Ag2Tl3MnF9 (Pmc21)

The starting structure is that of Tl5TiF9 (Pmc21), with Ti replaced by Mn, and the Tl on one of its sites replaced by Ag.

VASP relaxed the atoms and the lattice in PBE+U, with PBE PAW potentials (F, Mn_pv, Ag, Tl_d), a 520 eV cutoff, Gaussian smearing of 0.05 eV, U = 3.9 eV on Mn d and 3×2×4 k-points along the computed cell's own vectors. r2SCAN was run once at that geometry, with no U, from the same starting spins. The spins are collinear and spin–orbit coupling is left out, so no moment has an orbital part. An atom's moment is the part within a sphere round it, so the atoms' moments needn't add up to the cell's. In a test, such moments on V to Ni lay typically 0.2 to 0.4 μB from measured ordered moments. In a test, a search of spin orders like the one below ended with antiparallel spins for three in four known antiferromagnets, and with parallel ones for seven in eight ferromagnets.

Computing times, on virtual CPUs of a shared Intel Xeon server
Method | k-points | Work | Runs | Total CPU time
PBE+U (VASP) | 3×2×4 | 1 cell of 30 atoms, relaxed | 4 | 4.5 h
r2SCAN (VASP) | 3×2×4 | 1 cell of 30 atoms, fixed geometry | 1 | 3.2 h
A total includes any relaxation, mostly from another method's geometry, and further runs for band edges, spin states, other properties or references, whose cells and meshes can differ.

The atoms moved far, or the cell changed much in shape, as it relaxed. So its bonds may not be those of the starting structure. The PBE+U formation energy is against the pure elements, each relaxed by the same method but with no U on Mn. It includes the fitted corrections of Wang et al. (2021) that the Materials Project uses: −0.462 eV for each F and −1.668 eV for each Mn. In a test on known compounds, such values lay typically 0.05 eV per atom from measured enthalpies, and over 0.18 in one case of ten. It doesn't show whether the crystal is stable against other compounds.

The crystal is orthorhombic (Pmc21). Its 30-atom cell in POSCAR format:
Ag2Tl3MnF9
1.0
7.7684 0 0
0 10.8998 0
0 0 6.4073
F Mn Ag Tl
18 2 4 6
Direct
0 0.0283 0.0056
0.1712 0.2032 0.2017
0.8288 0.2032 0.2017
0.5 0.0009 0.2455
0.5 0.5084 0.2659
0.8293 0.8059 0.2888
0.1707 0.8059 0.2888
0 0.6311 0.484
0.5 0.2452 0.5128
0 0.9717 0.5056
0.8288 0.7968 0.7017
0.1712 0.7968 0.7017
0.5 0.9991 0.7455
0.5 0.4916 0.7659
0.1707 0.1941 0.7888
0.8293 0.1941 0.7888
0 0.3689 0.984
0.5 0.7548 0.0128
0 0.7994 0.4957
0 0.2006 0.9957
0.2824 0.077 0.4909
0.7176 0.077 0.4909
0.2824 0.923 0.9909
0.7176 0.923 0.9909
0.7371 0.592 0.0041
0.2629 0.592 0.0041
0.5 0.7838 0.4786
0.2629 0.408 0.5041
0.7371 0.408 0.5041
0.5 0.2162 0.9786

Spin moments in μB, in the same order of atoms:
PBE+U: −0.02 −0.02 −0.02 −0.01 0.00 −0.02 −0.02 −0.01 −0.01 −0.02 −0.02 −0.02 −0.01 0.00 −0.02 −0.02 −0.01 −0.01 3.17 3.17 −0.05 −0.05 −0.05 −0.05 0.00 0.00 0.00 0.00 0.00 0.00
r2SCAN: 0.01 0.01 0.01 0.00 0.00 0.01 0.01 0.02 −0.01 0.01 0.01 0.01 0.00 0.00 0.01 0.01 0.02 −0.01 2.93 2.93 −0.03 −0.03 −0.03 −0.03 0.00 0.00 0.00 0.00 0.00 0.00

Net spin moment of the 30-atom cell: PBE+U gives 6.00 μB, r2SCAN gives 6.01 μB
Formation energy: PBE+U gives −2.025 eV/atom
Volume: PBE+U gives 18.08 Å³ per atom

In PBE+U the state given has parallel spins, and a gap at the computed k-points. Its spins started with sizes of 5 μB on Mn. The crystal was first relaxed from a start with parallel spins, and one other pattern of signs was then tried at that geometry. The first state is the one given. The other had antiparallel spins that cancel, and lay 1 meV per atom of Mn above it. So small a difference leaves the true order open. The relaxation kept the symmetry of the atoms and their starting spins. Any distortions of under 0.02 Å were then averaged out.